Relaxed structures: PbMnCl2I2

Biaxial strain was applied to a sheet of PbMnCl2I2 in its plane. Positive strain is tensile. Only the atoms relaxed in the strained cells.

A sheet of PbMnCl2I2, spin-polarized, relaxed in PBEsol (VASP):
6
Lattice="7.2976 0 0 0 3.9889 0 0 0 16.8783" pbc="T T F"
I 5.752 1.994 6.513
Cl 2.585 0 7.18
Pb 0 0 8.439
Mn 3.649 1.994 8.439
Cl 4.713 0 9.698
I 1.546 1.994 10.365

A sheet of PbMnCl2I2, +1.2% biaxial strain in its plane, spin-polarized, relaxed in PBEsol (VASP):
6
Lattice="7.3853 0 0 0 4.0368 0 0 0 16.8783" pbc="T T F"
I 5.818 2.018 6.542
Cl 2.612 0 7.2
Pb 0 0 8.439
Mn 3.693 2.018 8.439
Cl 4.773 0 9.678
I 1.567 2.018 10.336

A sheet of PbMnCl2I2, +2.4% biaxial strain in its plane, spin-polarized, relaxed in PBEsol (VASP):
6
Lattice="7.4729 0 0 0 4.0847 0 0 0 16.8783" pbc="T T F"
I 5.886 2.042 6.57
Cl 2.64 0 7.22
Pb 0 0 8.439
Mn 3.736 2.042 8.439
Cl 4.833 0 9.659
I 1.587 2.042 10.308

A sheet of PbMnCl2I2, +4.8% biaxial strain in its plane, spin-polarized, relaxed in PBEsol (VASP):
6
Lattice="7.648 0 0 0 4.1804 0 0 0 16.8783" pbc="T T F"
I 6.023 2.09 6.628
Cl 2.695 0 7.258
Pb 0 0 8.439
Mn 3.824 2.09 8.439
Cl 4.953 0 9.62
I 1.625 2.09 10.25
